FeSn3O2F10 (C2/m)

The starting structure is that of Sn2OF5 (C2/m), with the Sn on one of its sites replaced by Fe.

Method
VASP relaxed the atoms and the lattice in PBE+U, with PBE PAW potentials (O, F, Fe_pv, Sn_d), a 520 eV cutoff, Gaussian smearing of 0.05 eV, U = 5.3 eV on Fe d and 5×5×3 k-points along the computed cell's own vectors. r2SCAN was run once at that geometry, with no U, from the same starting spins. The spins are collinear and spin–orbit coupling is left out, so no moment has an orbital part. An atom's moment is the part within a sphere round it, so the atoms' moments needn't add up to the cell's. In a test, such moments on V to Ni lay typically 0.2 to 0.4 μB from measured ordered moments.

Computing times, on virtual CPUs of a shared server
Method | k-points | Work | Runs | Total CPU time
PBE+U (VASP) | 5×5×3 | 1 cell of 16 atoms, relaxed | 3 | 75 min
r2SCAN (VASP) | 5×5×3 | 1 cell of 16 atoms, fixed geometry | 1 | 75 min
A total includes any relaxation, mostly from another method's geometry, and further runs for band edges, spin states, other properties or references, whose cells and meshes can differ.

In a metal, r2SCAN tends to overstate moments. The PBE+U formation energy is against the pure elements, each relaxed by the same method but with no U on Fe. It includes the fitted corrections of Wang et al. (2021) that the Materials Project uses: −0.687 eV for each O, −0.462 eV for each F and −2.256 eV for each Fe. In a test on known compounds, such values lay typically 0.05 eV per atom from measured enthalpies, and over 0.18 in one case of ten. It doesn't show whether the crystal is stable against other compounds.

Structure
The crystal is monoclinic (C2/m). Its 16-atom cell in extended XYZ format, in Å:
16
Lattice="4.4932 -3.3274 0.0925 4.4932 3.3274 0.0925 -3.4838 0 7.1667" pbc="T T T"
O 2.751 1.995 3.676
O 2.751 -1.995 3.676
F -1.099 0 6.245
F 6.602 0 1.107
F 0.778 0 3.549
F 4.725 0 3.803
F 2.957 0 1.709
F 2.545 0 5.642
F 4.665 -1.926 1.355
F 0.837 -1.926 5.996
F 0.837 1.926 5.996
F 4.665 1.926 1.355
Fe 2.751 0 3.676
Sn 4.493 0 0.092
Sn 6.369 0 5.066
Sn -0.866 0 2.286

Spin moments in μB, in the same order of atoms:
PBE+U: 0.08 0.08 −0.01 −0.01 0.06 0.06 0.04 0.04 −0.02 −0.02 −0.02 −0.02 4.39 −0.18 0.01 0.01
r2SCAN: 0.11 0.11 −0.02 −0.02 0.07 0.07 0.05 0.05 −0.02 −0.02 −0.02 −0.02 4.23 −0.26 0.01 0.01

Results
Net spin moment of the 16-atom cell: PBE+U gives 4.57 μB, r2SCAN gives 4.40 μB
Formation energy: PBE+U gives −2.533 eV/atom
Volume: PBE+U gives 13.53 Å³ per atom

In PBE+U the state given has parallel spins, and no gap or one of under 0.1 eV. Its spins started with sizes of 5 μB on Fe. The crystal was relaxed from a start with parallel spins. No other order was tried, so the true one is left open. The relaxation kept the symmetry of the atoms and their starting spins. Any distortions of under 0.02 Å were then averaged out.